Relaxed structures: AuSn

In AuSn, one Au atom in 16 was replaced by Cu, Cd or Pt. All runs used one cell of 32 atoms, in which the atoms and the lattice relaxed.

Cu substituting for Au in AuSn (P63/mmc), 1 in 16, relaxed in r2SCAN:
{"group": "P-3m1", "cell": {"a": 8.698, "c": 11.101}, "sites": [["Au", "1b", 0, 0, 0.5], ["Au", "2c", 0, 0, 0.2402], ["Au", "3e", 0, 0.5, 0], ["Au", "3f", 0, 0.5, 0.5], ["Au", "6i", 0.0049, 0.5024, 0.2496], ["Cu", "1a", 0, 0, 0], ["Sn", "2d", "1/3", "2/3", 0.375], ["Sn", "2d", "1/3", "2/3", 0.8716], ["Sn", "6i", 0.1636, 0.3273, 0.1186], ["Sn", "6i", 0.165, 0.3301, 0.6266]]}

Cu substituting for Au in AuSn (P63/mmc), 1 in 16, relaxed in PBEsol:
{"group": "P-3m1", "cell": {"a": 8.654, "c": 11.008}, "sites": [["Au", "1b", 0, 0, 0.5], ["Au", "2c", 0, 0, 0.2409], ["Au", "3e", 0, 0.5, 0], ["Au", "3f", 0, 0.5, 0.5], ["Au", "6i", 0.0049, 0.5024, 0.2496], ["Cu", "1a", 0, 0, 0], ["Sn", "2d", "1/3", "2/3", 0.3752], ["Sn", "2d", "1/3", "2/3", 0.8717], ["Sn", "6i", 0.1635, 0.3271, 0.1188], ["Sn", "6i", 0.1652, 0.3304, 0.6269]]}

Cu substituting for Au in AuSn (P63/mmc), 1 in 16, relaxed in HSE06:
{"group": "P-3m1", "cell": {"a": 8.706, "c": 11.095}, "sites": [["Au", "1b", 0, 0, 0.5], ["Au", "2c", 0, 0, 0.2408], ["Au", "3e", 0, 0.5, 0], ["Au", "3f", 0, 0.5, 0.5], ["Au", "6i", 0.0047, 0.5023, 0.2498], ["Cu", "1a", 0, 0, 0], ["Sn", "2d", "1/3", "2/3", 0.375], ["Sn", "2d", "1/3", "2/3", 0.8718], ["Sn", "6i", 0.1642, 0.3283, 0.1197], ["Sn", "6i", 0.1651, 0.3302, 0.6264]]}

Cd substituting for Au in AuSn (P63/mmc), 1 in 16, relaxed in r2SCAN:
{"group": "P-3m1", "cell": {"a": 8.763, "c": 11.166}, "sites": [["Au", "1b", 0, 0, 0.5], ["Au", "2c", 0, 0, 0.246], ["Au", "3e", 0, 0.5, 0], ["Au", "3f", 0, 0.5, 0.5], ["Au", "6i", 0.0017, 0.5008, 0.7484], ["Cd", "1a", 0, 0, 0], ["Sn", "2d", "1/3", "2/3", 0.376], ["Sn", "2d", "1/3", "2/3", 0.8754], ["Sn", "6i", 0.1655, 0.331, 0.625], ["Sn", "6i", 0.1719, 0.3438, 0.1312]]}

Cd substituting for Au in AuSn (P63/mmc), 1 in 16, relaxed in PBEsol:
{"group": "P-3m1", "cell": {"a": 8.717, "c": 11.066}, "sites": [["Au", "1b", 0, 0, 0.5], ["Au", "2c", 0, 0, 0.2465], ["Au", "3e", 0, 0.5, 0], ["Au", "3f", 0, 0.5, 0.5], ["Au", "6i", 0.0022, 0.5011, 0.7486], ["Cd", "1a", 0, 0, 0], ["Sn", "2d", "1/3", "2/3", 0.3759], ["Sn", "2d", "1/3", "2/3", 0.8756], ["Sn", "6i", 0.1656, 0.3312, 0.6248], ["Sn", "6i", 0.1715, 0.3431, 0.1306]]}

Cd substituting for Au in AuSn (P63/mmc), 1 in 16, relaxed in HSE06:
{"group": "P-3m1", "cell": {"a": 8.775, "c": 11.126}, "sites": [["Au", "1b", 0, 0, 0.5], ["Au", "2c", 0, 0, 0.2466], ["Au", "3e", 0, 0.5, 0], ["Au", "3f", 0, 0.5, 0.5], ["Au", "6i", 0.0028, 0.5014, 0.7485], ["Cd", "1a", 0, 0, 0], ["Sn", "2d", "1/3", "2/3", 0.3754], ["Sn", "2d", "1/3", "2/3", 0.876], ["Sn", "6i", 0.1657, 0.3314, 0.6249], ["Sn", "6i", 0.172, 0.344, 0.1316]]}

Pt substituting for Au in AuSn (P63/mmc), 1 in 16, relaxed in r2SCAN:
{"group": "P-3m1", "cell": {"a": 8.674, "c": 11.209}, "sites": [["Au", "1b", 0, 0, 0.5], ["Au", "2c", 0, 0, 0.2516], ["Au", "3e", 0, 0.5, 0], ["Au", "3f", 0, 0.5, 0.5], ["Au", "6i", 0.0021, 0.5011, 0.2485], ["Pt", "1a", 0, 0, 0], ["Sn", "2d", "1/3", "2/3", 0.3751], ["Sn", "2d", "1/3", "2/3", 0.8746], ["Sn", "6i", 0.1621, 0.3243, 0.1197], ["Sn", "6i", 0.1675, 0.3351, 0.625]]}

Pt substituting for Au in AuSn (P63/mmc), 1 in 16, relaxed in PBEsol:
{"group": "P-3m1", "cell": {"a": 8.631, "c": 11.112}, "sites": [["Au", "1b", 0, 0, 0.5], ["Au", "2c", 0, 0, 0.2514], ["Au", "3e", 0, 0.5, 0], ["Au", "3f", 0, 0.5, 0.5], ["Au", "6i", 0.0027, 0.5013, 0.2486], ["Pt", "1a", 0, 0, 0], ["Sn", "2d", "1/3", "2/3", 0.3752], ["Sn", "2d", "1/3", "2/3", 0.8741], ["Sn", "6i", 0.1625, 0.325, 0.1202], ["Sn", "6i", 0.1675, 0.335, 0.6251]]}

Pt substituting for Au in AuSn (P63/mmc), 1 in 16, relaxed in HSE06:
{"group": "P-3m1", "cell": {"a": 8.682, "c": 11.19}, "sites": [["Au", "1b", 0, 0, 0.5], ["Au", "2c", 0, 0, 0.2517], ["Au", "3e", 0, 0.5, 0], ["Au", "3f", 0, 0.5, 0.5], ["Au", "6i", 0.0031, 0.5016, 0.2484], ["Pt", "1a", 0, 0, 0], ["Sn", "2d", "1/3", "2/3", 0.3757], ["Sn", "2d", "1/3", "2/3", 0.8741], ["Sn", "6i", 0.1619, 0.3237, 0.1193], ["Sn", "6i", 0.1676, 0.3352, 0.6252]]}
